Relaxed structures: Pd5Ag

Films of Pd5Ag were cut with (110) or (101) faces. Each has the bulk's composition, and bare surfaces. Indices refer to the conventional cell of the ordered crystal (P4/mmm). On the cubic axes of the simpler crystal in which Pd and Ag aren't told apart, (110) is of the type {100} and (101) is of the type {331}. The in-plane lattice was held at the bulk's, and all atoms relaxed.

The (110) surface of Pd5Ag (P4/mmm), 11.7 Å film, relaxed in r2SCAN:
36
Lattice="11.895 0 0 0 3.9263 0 0 0 22.7353" pbc="T T F"
Ag 5.947 0 6.355
Pd 1.891 0 6.54
Pd 10.004 0 6.54
Pd 0 1.963 6.54
Pd 3.825 1.963 6.511
Pd 8.07 1.963 6.511
Pd 3.916 0 8.419
Pd 7.979 0 8.419
Ag 5.947 1.963 8.35
Pd 0 0 8.495
Pd 1.942 1.963 8.48
Pd 9.953 1.963 8.48
Pd 1.978 0 10.401
Ag 5.947 0 10.368
Pd 9.917 0 10.401
Pd 0 1.963 10.415
Pd 3.928 1.963 10.38
Pd 7.967 1.963 10.38
Pd 0 0 12.32
Pd 1.978 1.963 12.335
Pd 9.917 1.963 12.335
Pd 3.928 0 12.356
Pd 7.967 0 12.356
Ag 5.947 1.963 12.367
Pd 0 1.963 14.24
Pd 1.942 0 14.256
Pd 9.953 0 14.256
Pd 3.916 1.963 14.316
Pd 7.979 1.963 14.316
Ag 5.947 0 14.385
Pd 0 0 16.195
Pd 3.825 0 16.224
Pd 8.07 0 16.224
Pd 1.891 1.963 16.195
Pd 10.004 1.963 16.195
Ag 5.947 1.963 16.38

The (110) surface of Pd5Ag (P4/mmm), 11.7 Å film, relaxed in PBEsol:
36
Lattice="11.769 0 0 0 3.8941 0 0 0 22.7353" pbc="T T F"
Ag 5.884 0 6.401
Pd 3.795 1.947 6.549
Pd 7.974 1.947 6.549
Pd 1.885 0 6.575
Pd 9.884 0 6.575
Pd 0 1.947 6.58
Pd 3.876 0 8.441
Pd 7.893 0 8.441
Ag 5.884 1.947 8.382
Pd 0 0 8.505
Pd 1.926 1.947 8.492
Pd 9.843 1.947 8.492
Pd 1.954 0 10.406
Ag 5.884 0 10.378
Pd 9.815 0 10.406
Pd 0 1.947 10.417
Pd 3.882 1.947 10.389
Pd 7.887 1.947 10.389
Pd 0 0 12.318
Pd 3.882 0 12.346
Pd 7.887 0 12.346
Pd 1.954 1.947 12.33
Pd 9.815 1.947 12.33
Ag 5.884 1.947 12.357
Pd 1.926 0 14.243
Pd 9.843 0 14.243
Pd 0 1.947 14.23
Pd 3.876 1.947 14.294
Pd 7.893 1.947 14.294
Ag 5.884 0 14.353
Pd 0 0 16.155
Pd 3.795 0 16.187
Pd 7.974 0 16.187
Pd 1.885 1.947 16.161
Pd 9.884 1.947 16.161
Ag 5.884 1.947 16.334

The (101) surface of Pd5Ag (P4/mmm), 10.7 Å film, relaxed in r2SCAN:
24
Lattice="12.2147 0 0 0 2.7763 0 0 0 22.8504" pbc="T T F"
Pd 7.752 0 6.64
Pd 1.469 1.388 6.615
Ag 5.413 1.388 7.28
Pd 11.511 0 7.359
Pd 3.17 0 8.237
Pd 9.4 1.388 8.275
Pd 7.136 0 9.2
Pd 0.936 1.388 9.204
Ag 4.826 1.388 10.049
Pd 10.928 0 10.075
Pd 2.537 0 10.982
Pd 8.735 1.388 11
Pd 6.508 0 11.868
Pd 0.31 1.388 11.85
Pd 10.332 0 12.775
Ag 4.22 1.388 12.801
Pd 1.909 0 13.65
Pd 8.11 1.388 13.646
Pd 5.876 0 14.613
Pd 11.86 1.388 14.575
Pd 9.749 0 15.492
Ag 3.632 1.388 15.571
Pd 1.293 0 16.211
Pd 7.577 1.388 16.236

The (101) surface of Pd5Ag (P4/mmm), 10.7 Å film, relaxed in PBEsol:
24
Lattice="12.0868 0 0 0 2.7535 0 0 0 22.8504" pbc="T T F"
Pd 1.475 1.377 6.645
Pd 7.677 0 6.667
Ag 5.364 1.377 7.319
Pd 11.409 0 7.4
Pd 3.141 0 8.264
Pd 9.301 1.377 8.294
Pd 7.063 0 9.215
Pd 0.934 1.377 9.223
Pd 10.817 0 10.086
Ag 4.779 1.377 10.063
Pd 2.51 0 10.984
Pd 8.641 1.377 10.996
Pd 6.44 0 11.866
Pd 0.31 1.377 11.854
Pd 10.22 0 12.764
Ag 4.172 1.377 12.787
Pd 1.887 0 13.636
Pd 8.017 1.377 13.627
Pd 5.809 0 14.587
Pd 11.736 1.377 14.556
Pd 9.628 0 15.451
Ag 3.586 1.377 15.531
Pd 1.274 0 16.183
Pd 7.475 1.377 16.205
